Relaxed structures: SiSn

In SiSn, every Sn atom was replaced by C or Ge. Each began in the structure of SiSn, and the atoms and the lattice relaxed within its symmetry.

SiC (Imm2), relaxed in PBE (VASP):
{"group": "Imm2", "cell": {"a": 3.082, "b": 5.663, "c": 5.242}, "sites": [["C", "4d", 0, 0.3574, 0.8158], ["Si", "4d", 0, 0.2928, 0.1842]]}

SiGe (Imm2), relaxed in PBE (VASP):
{"group": "Imm2", "cell": {"a": 3.956, "b": 6.849, "c": 6.851}, "sites": [["Ge", "4d", 0, 0.3163, 0.8215], ["Si", "4d", 0, 0.3261, 0.1785]]}

SiGe (Imm2), held on the lattice of SiSn, relaxed in PBE (VASP):
{"group": "Imm2", "cell": {"a": 4.284, "b": 7.424, "c": 7.387}, "sites": [["Ge", "4d", 0, 0.183, 0.8228], ["Si", "4d", 0, 0.1704, 0.1772]]}
